Crystal record: V4MoWMnFe (Pmm2)

V4MoWMnFe was derived from V2MoMn (Pmma) by replacing 50% of the Mn by Fe in an ordered pattern, then making a 1 + 1 superlattice of Mo and W (010) planes (on the ordered crystal's own axes).

PBEsol: plane-wave DFT, gave the structure
HSE06: hybrid DFT, relaxed for itself
SevenNet-0: machine-learned potential, relaxed for itself
r2SCAN: meta-GGA DFT, relaxed for itself

Computing times, on virtual CPUs of a shared Intel Xeon server
Method | k-points | One run
PBEsol | 12×8×4 | 1.8 min on 1 CPU
r2SCAN | 12×8×4 | 4.4 min on 1 CPU
HSE06 | 11×8×4 | 2.3 min on 8 CPUs
HISS | 11×8×4 | 2.1 min on 8 CPUs
SevenNet-0 | n/a | under 1 s on 1 CPU
One run is the wall time to compute the 8-atom cell from scratch, at fixed geometry with those k-points, plus any analysis of its bands, orbitals and charges, which differs between methods.

The properties listed below are for a state with no moment on Fe or Mn. The formation energy's elemental references include antiferromagnetic fcc Mn. HSE06 tends to make a metal's bands too wide and its moments too large, so a GGA is often nearer to measurement. The density of states is a broadened average over interpolated bands, and can be 20% or more from the value at the Fermi level itself. The k-mesh alone can make changes of about 3% in the density of states, so its trend here is hardly resolved.

The crystal is orthorhombic, Pmm2 (No. 25), with a = 2.951 Å, b = 4.175 Å, c = 8.313 Å. Its sites are V 1a (0, 0, 0.887), 1b (0, 1/2, 0.113), 1a (0, 0, 0.367), 1b (0, 1/2, 0.633); Fe 1c (1/2, 0, 0.118); Mn 1d (1/2, 1/2, 0.884); W 1c (1/2, 0, 0.632); Mo 1d (1/2, 1/2, 0.366).

Property | PBEsol | HSE06 | SevenNet-0 | r2SCAN
Formation energy (eV/atom) | −0.149 | 0.176 | −0.178 | −0.042
Volume per atom (Å³) | 12.80 | 12.90 | 13.23 | 13.03
Bulk modulus (GPa) | n/a | n/a | 208 | n/a
Density of states within 0.4 eV of E_F (states/eV per atom) | 0.74 | 0.37 | n/a | 0.61

It has no band gap in PBEsol. It has none in HSE06 or HISS either.

At 0 K, SevenNet-0 finds no imaginary vibration in a supercell of 64 atoms.